Relaxed structures: AuAg2Sn4

In AuAg2Sn4, every Sn atom was replaced by In, Sb or Bi. Each began in the structure of AuAg2Sn4, and the atoms and the lattice relaxed within its symmetry.

AuAg2Sn4 (C2/m), relaxed in PBEsol:
{"group": "C2/m", "cell": {"a": 13.116, "b": 4.392, "c": 5.814, "beta": 108.0}, "sites": [["Ag", "4i", 0.2182, 0, 0.3379], ["Au", "2a", 0, 0, 0], ["Sn", "4i", 0.0595, 0.5, 0.3187], ["Sn", "4i", 0.1739, 0, 0.8191]]}

AuAg2Sn4 (C2/m), relaxed in HSE12s:
{"group": "C2/m", "cell": {"a": 13.202, "b": 4.475, "c": 5.849, "beta": 107.5}, "sites": [["Ag", "4i", 0.2162, 0, 0.3418], ["Au", "2a", 0, 0, 0], ["Sn", "4i", 0.0565, 0.5, 0.3141], ["Sn", "4i", 0.1754, 0, 0.8245]]}

AuAg2Sn4 (C2/m), relaxed in HSE06:
{"group": "C2/m", "cell": {"a": 13.194, "b": 4.476, "c": 5.839, "beta": 107.55}, "sites": [["Ag", "4i", 0.217, 0, 0.3402], ["Au", "2a", 0, 0, 0], ["Sn", "4i", 0.0573, 0.5, 0.3144], ["Sn", "4i", 0.1748, 0, 0.8221]]}

AuAg2In4 (C2/m), relaxed in r2SCAN:
{"group": "C2/m", "cell": {"a": 13.169, "b": 4.408, "c": 5.693, "beta": 108.24}, "sites": [["Ag", "4i", 0.2167, 0, 0.3348], ["Au", "2a", 0, 0, 0], ["In", "4i", 0.0595, 0.5, 0.3222], ["In", "4i", 0.17, 0, 0.8065]]}

AuAg2In4 (C2/m), relaxed in HSE12s:
{"group": "C2/m", "cell": {"a": 12.924, "b": 4.487, "c": 5.8, "beta": 108.38}, "sites": [["Ag", "4i", 0.2176, 0, 0.3378], ["Au", "2a", 0, 0, 0], ["In", "4i", 0.0547, 0.5, 0.3113], ["In", "4i", 0.1707, 0, 0.8047]]}

AuAg2In4 (C2/m), relaxed in HSE06:
{"group": "C2/m", "cell": {"a": 12.92, "b": 4.484, "c": 5.786, "beta": 108.28}, "sites": [["Ag", "4i", 0.2175, 0, 0.3377], ["Au", "2a", 0, 0, 0], ["In", "4i", 0.0553, 0.5, 0.3122], ["In", "4i", 0.1712, 0, 0.8051]]}

AuAg2Sb4 (C2/m), unstable to distortion according to a learned potential, relaxed in HSE12s:
{"group": "C2/m", "cell": {"a": 13.29, "b": 4.622, "c": 6.023, "beta": 109.38}, "sites": [["Ag", "4i", 0.1887, 0, 0.4181], ["Au", "2a", 0, 0, 0], ["Sb", "4i", 0.0518, 0.5, 0.3228], ["Sb", "4i", 0.1855, 0, 0.8842]]}

AuAg2Sb4 (C2/m), unstable to distortion according to a learned potential, relaxed in HSE06:
{"group": "C2/m", "cell": {"a": 13.246, "b": 4.636, "c": 6.034, "beta": 109.96}, "sites": [["Ag", "4i", 0.1888, 0, 0.4211], ["Au", "2a", 0, 0, 0], ["Sb", "4i", 0.0523, 0.5, 0.3228], ["Sb", "4i", 0.1851, 0, 0.884]]}

AuAg2Bi4 (C2/m), relaxed in r2SCAN:
{"group": "C2/m", "cell": {"a": 13.951, "b": 4.584, "c": 6.327, "beta": 113.46}, "sites": [["Ag", "4i", 0.2124, 0, 0.3548], ["Au", "2a", 0, 0, 0], ["Bi", "4i", 0.0569, 0.5, 0.3199], ["Bi", "4i", 0.1769, 0, 0.8427]]}

AuAg2Bi4 (C2/m), relaxed in HSE12s:
{"group": "C2/m", "cell": {"a": 13.862, "b": 4.64, "c": 6.249, "beta": 113.0}, "sites": [["Ag", "4i", 0.2122, 0, 0.3563], ["Au", "2a", 0, 0, 0], ["Bi", "4i", 0.0532, 0.5, 0.3153], ["Bi", "4i", 0.1776, 0, 0.8408]]}

AuAg2Bi4 (C2/m), relaxed in HSE06:
{"group": "C2/m", "cell": {"a": 13.853, "b": 4.634, "c": 6.255, "beta": 113.23}, "sites": [["Ag", "4i", 0.2128, 0, 0.3549], ["Au", "2a", 0, 0, 0], ["Bi", "4i", 0.0537, 0.5, 0.3154], ["Bi", "4i", 0.1773, 0, 0.8388]]}

AuAg2Bi4 (C2/m), held on the lattice of AuAg2Sn4, relaxed in PBEsol:
{"group": "C2/m", "cell": {"a": 13.115, "b": 4.393, "c": 5.813, "beta": 107.99}, "sites": [["Ag", "4i", 0.2148, 0, 0.337], ["Au", "2a", 0, 0, 0], ["Bi", "4i", 0.0624, 0.5, 0.3218], ["Bi", "4i", 0.174, 0, 0.8138]]}

AuAg2Bi4 (C2/m), held on the lattice of AuAg2Sn4, relaxed in r2SCAN:
{"group": "C2/m", "cell": {"a": 13.235, "b": 4.431, "c": 5.844, "beta": 106.75}, "sites": [["Ag", "4i", 0.2147, 0, 0.3428], ["Au", "2a", 0, 0, 0], ["Bi", "4i", 0.0617, 0.5, 0.3204], ["Bi", "4i", 0.1762, 0, 0.8223]]}

AuAg2Bi4 (C2/m), held on the lattice of AuAg2Sn4, relaxed in HSE12s:
{"group": "C2/m", "cell": {"a": 13.201, "b": 4.476, "c": 5.848, "beta": 107.5}, "sites": [["Ag", "4i", 0.2144, 0, 0.3436], ["Au", "2a", 0, 0, 0], ["Bi", "4i", 0.0591, 0.5, 0.3184], ["Bi", "4i", 0.1759, 0, 0.8224]]}

AuAg2Bi4 (C2/m), held on the lattice of AuAg2Sn4, relaxed in HSE06:
{"group": "C2/m", "cell": {"a": 13.193, "b": 4.477, "c": 5.838, "beta": 107.55}, "sites": [["Ag", "4i", 0.2148, 0, 0.3423], ["Au", "2a", 0, 0, 0], ["Bi", "4i", 0.0596, 0.5, 0.3182], ["Bi", "4i", 0.1754, 0, 0.8204]]}
